Relaxed structures: FeCo2Se4

In FeCo2Se4, every Fe atom was replaced by Cr, Mn or Ni. Each began in the structure of FeCo2Se4, and the atoms and the lattice relaxed within its symmetry.

FeCo2Se4 (C2/m), spin-polarized, relaxed in r2SCAN (VASP):
{"group": "C2/m", "cell": {"a": 12.514, "b": 3.553, "c": 6.173, "beta": 118.54}, "sites": [["Co", "4i", 0.2442, 0.5, 0.7544], ["Fe", "2a", 0, 0, 0], ["Se", "4i", 0.1363, 0, 0.8085], ["Se", "4i", 0.1376, 0.5, 0.3075]]}

CrCo2Se4 (C2/m), spin-polarized, relaxed in PBEsol (VASP) (doubtful: the result may have an error that comes from the set-up or the analysis):
{"group": "C2/m", "cell": {"a": 11.925, "b": 3.516, "c": 6.178, "beta": 120.08}, "sites": [["Co", "4i", 0.2419, 0.5, 0.725], ["Cr", "2a", 0, 0, 0], ["Se", "4i", 0.1275, 0, 0.459], ["Se", "4i", 0.134, 0.5, 0.9663]]}

MnCo2Se4 (C2/m), spin-polarized, relaxed in PBEsol (VASP) (doubtful: the result may have an error that comes from the set-up or the analysis):
{"group": "C2/m", "cell": {"a": 11.933, "b": 3.478, "c": 6.134, "beta": 119.36}, "sites": [["Co", "4i", 0.2387, 0.5, 0.7202], ["Mn", "2a", 0, 0, 0], ["Se", "4i", 0.1247, 0, 0.4555], ["Se", "4i", 0.1355, 0.5, 0.9711]]}
